Relaxed structures: VFe2Al

One point defect at a time was put into VFe2Al: V-on-Al antisite; Fe-on-Al antisite; V-on-Fe antisite. The perfect cell has 32 atoms. Its lattice was held, and the atoms relaxed.

A neutral V-on-Al antisite in VFe2Al (Fm-3m), 32-atom cell, relaxed in PBEsol (Quantum ESPRESSO):
{"group": "Fm-3m", "cell": {"a": 11.277}, "sites": [["Al", "4b", 0, 0, 0.5], ["Al", "24d", 0, 0.25, 0.25], ["Fe", "32f", 0.123, 0.123, 0.123], ["Fe", "32f", 0.1256, 0.1256, 0.3744], ["V", "4a", 0, 0, 0], ["V", "8c", 0.25, 0.25, 0.25], ["V", "24e", 0, 0, 0.2523]]}

A neutral Fe-on-Al antisite in VFe2Al (Fm-3m), 32-atom cell, spin-polarized, relaxed in PBEsol (Quantum ESPRESSO):
{"group": "Fm-3m", "cell": {"a": 11.277}, "sites": [["Al", "4b", 0, 0, 0.5], ["Al", "24d", 0, 0.25, 0.25], ["Fe", "4a", 0, 0, 0], ["Fe", "32f", 0.1242, 0.1242, 0.1242], ["Fe", "32f", 0.1253, 0.1253, 0.3747], ["V", "8c", 0.25, 0.25, 0.25], ["V", "24e", 0, 0, 0.2494]]}

A neutral V-on-Fe antisite in VFe2Al (Fm-3m), 32-atom cell, spin-polarized, relaxed in PBEsol (Quantum ESPRESSO):
{"group": "F-43m", "cell": {"a": 11.277}, "sites": [["Al", "16e", 0.1245, 0.1245, 0.6245], ["Al", "16e", 0.1276, 0.1276, 0.1276], ["Fe", "4b", 0, 0, 0.5], ["Fe", "4c", 0.25, 0.25, 0.25], ["Fe", "4d", 0.25, 0.25, 0.75], ["Fe", "24f", 0, 0, 0.2495], ["Fe", "24g", 0.0001, 0.25, 0.75], ["V", "4a", 0, 0, 0], ["V", "16e", 0.1244, 0.1244, 0.3756], ["V", "16e", 0.1266, 0.1266, 0.8734]]}
